Trigonal Hf2ZrSSe5 from first principles

The starting structure is that of HfSe2 (P-3m1), with 1/3 of the Hf replaced by Zr and 1/6 of the Se replaced by S in one ordered arrangement.

Structure relaxed by PBE+D3(BJ) in our DFT code. Also run on that structure: G0W0@PBE (VASP). Relaxed separately: the machine-learned potential MACE-MPA-0+D3(BJ).

Computing times, on virtual CPUs of a shared Intel Xeon (Granite Rapids) server
Method | k-points | One run
PBE+D3(BJ) (our DFT code) | 8×8×2 | 1.8 min on 1 CPU
HSE06 (VASP) | 5×5×1 | not given
G0W0@PBE (VASP) | 4×4×1 | not given
MACE-MPA-0+D3(BJ) | n/a | under 1 s on 1 CPU
One run is the wall time to compute the 9-atom cell from scratch, at fixed geometry with those k-points, plus any analysis of its bands, orbitals and charges, which differs between methods.

The G0W0@PBE gap is rough, as its k-mesh is coarse. The formation energy's elemental references include the S8 molecule.

Band gap (eV): PBE+D3(BJ) gives 0.23, G0W0@PBE gives 0.97
Formation energy (eV/atom): PBE+D3(BJ) gives −1.389, MACE-MPA-0+D3(BJ) gives −1.418
Volume per atom (Å³): PBE+D3(BJ) gives 23.89, MACE-MPA-0+D3(BJ) gives 23.82
Bulk modulus (GPa): PBE+D3(BJ) gives 37, MACE-MPA-0+D3(BJ) gives 32
Shear modulus (GPa): PBE+D3(BJ) gives 27, MACE-MPA-0+D3(BJ) gives 24

mBJ in the program VASP has no result, as it failed a test of convergence.

At 0 K, PBE+D3(BJ) finds no imaginary vibration at the zone centre.

The crystal is trigonal (P3m1). Its primitive cell in POSCAR format:
Hf2ZrSSe5
1.0
-1.8547 3.2124 0
-1.8547 -3.2124 0
0 0 18.0449
S Se Zr Hf
1 5 1 2
Direct
0.6667 0.3333 0.9163
0.6667 0.3333 0.244
0.3333 0.6667 0.0844
0.6667 0.3333 0.5816
0.3333 0.6667 0.4203
0.3333 0.6667 0.7578
0 0 0.9936
0 0 0.3322
0 0 0.6697